Crystal record: Al8AsP7 (P3m1)

This crystal was modelled from InAs (P63mc) by replacing In by Al, then replacing 87.5% of the As by P in an ordered pattern.

Method
VASP relaxed the cell in PBEsol, with PBE PAW potentials (Al, P, As), a 370 eV cutoff, Gaussian smearing of 0.02 eV. That geometry also served for the hybrid HSE06@PBE (GPAW) and RPBE (GPAW). A copy was also relaxed with the machine-learned potential SevenNet-l3i5.

Computing times, on virtual CPUs of a shared server
Method | k-points | One run
PBEsol (VASP) | 4×4×4 | not given
RPBE (GPAW) | 4×4×4 | 75 s on 2 CPUs
HSE06@PBE (GPAW) | 2×2×2 | 62 s on 2 CPUs
SevenNet-l3i5 | n/a | under 1 s on 1 CPU
One run is the wall time to compute the 16-atom cell from scratch, at fixed geometry with those k-points, plus any analysis of its bands, orbitals and charges, which differs between methods.

The formation energy's elemental references include orthorhombic P.

Structure
Trigonal, P3m1 (No. 156), with a = 7.759 Å, c = 6.368 Å
P 1a (0, 0, 0.877), 3d (0.5013, 0.0027, 0.875), 3d (0.3323, 0.1661, 0.375)
As 1b (1/3, 2/3, 0.373)
Al 1a (0, 0, 0.503), 3d (0.5036, 0.0071, 0.502), 3d (0.3332, 0.1666, 0.002), 1b (1/3, 2/3, 0.988)

Properties
Property | Method and value
Band gap (eV) | PBEsol gives 1.70, HSE06@PBE gives 2.54, RPBE gives 1.89
Formation energy (eV/atom) | PBEsol gives −0.552, SevenNet-l3i5 gives −0.620
Volume per atom (Å³) | PBEsol gives 20.75, SevenNet-l3i5 gives 21.14
Bulk modulus (GPa) | SevenNet-l3i5 gives 83
Harmonic-mean electron mass (m_e) | PBEsol gives 0.320
Harmonic-mean hole mass (m_e) | PBEsol gives 0.41

In PBEsol the gap is direct in this ordered cell; the valence edge is mainly P p.

Stability
At 0 K, SevenNet-l3i5 finds no imaginary vibration in a supercell of 32 atoms.